Cd3MgZn2O6 (P31m)

Cd3MgZn2O6 was derived from CdZnO2 (P3m1; itself made from ZnO by substitution) by replacing 33.3% of the Zn by Mg in an ordered pattern.

r2SCAN: meta-GGA DFT (our DFT code), gave the structure
PBE0@PBE: hybrid DFT (GPAW), at the r2SCAN geometry
PBEsol: plane-wave DFT (our DFT code), relaxed for itself
MACE-MPA-0: machine-learned potential, relaxed for itself

Computing times, on virtual CPUs of a shared Intel Xeon (Granite Rapids) server
Method | k-points | One run
r2SCAN (our DFT code) | 4×5×5 | 76 s on 1 CPU
PBEsol (our DFT code) | 4×5×5 | 56 s on 1 CPU
r2SCAN+D3(BJ)-ATM (our DFT code) | 4×5×5 | 65 s on 1 CPU
PBE0@PBE (GPAW) | 2×3×3 | not given
MACE-MPA-0 | n/a | under 1 s on 1 CPU
One run is the wall time to compute the 12-atom cell from scratch, at fixed geometry with those k-points, plus any analysis of its bands, orbitals and charges, which differs between methods.

The crystal is trigonal, P31m (No. 157), with a = 5.859 Å, c = 5.626 Å. Its sites are O 1a (0, 0, 0.850), 2b (1/3, 2/3, 0.846), 3c (0, 0.6676, 0.401); Mg 1a (0, 0, 0.506); Zn 2b (1/3, 2/3, 0.501); Cd 3c (0, 0.6655, 0.010). Mg has 4 O at 1.94 to 2.03 Å; Zn has 4 O at 1.94 to 2.03 Å; Cd has 4 O at 2.16 to 2.20 Å.

Band gap (eV): r2SCAN gives 0.77, PBE0@PBE gives 2.47, PBEsol gives 0.28
Formation energy (eV/atom): r2SCAN gives −1.559, PBEsol gives −1.396, MACE-MPA-0 gives −1.516
Volume per atom (Å³): r2SCAN gives 13.94, PBEsol gives 13.85, MACE-MPA-0 gives 14.56
Bulk modulus (GPa): PBEsol gives 113, MACE-MPA-0 gives 101
Harmonic-mean electron mass (m_e): r2SCAN gives 0.166
Harmonic-mean hole mass (m_e): r2SCAN gives 0.55
Shear modulus (GPa): PBEsol gives 26, MACE-MPA-0 gives 28
Debye temperature from elasticity (K): PBEsol gives 294, MACE-MPA-0 gives 306

In r2SCAN the gap is direct; the valence edge is mainly O p; the conduction edge is mainly Cd s and O s.

At 0 K, r2SCAN finds no imaginary vibration at the zone centre.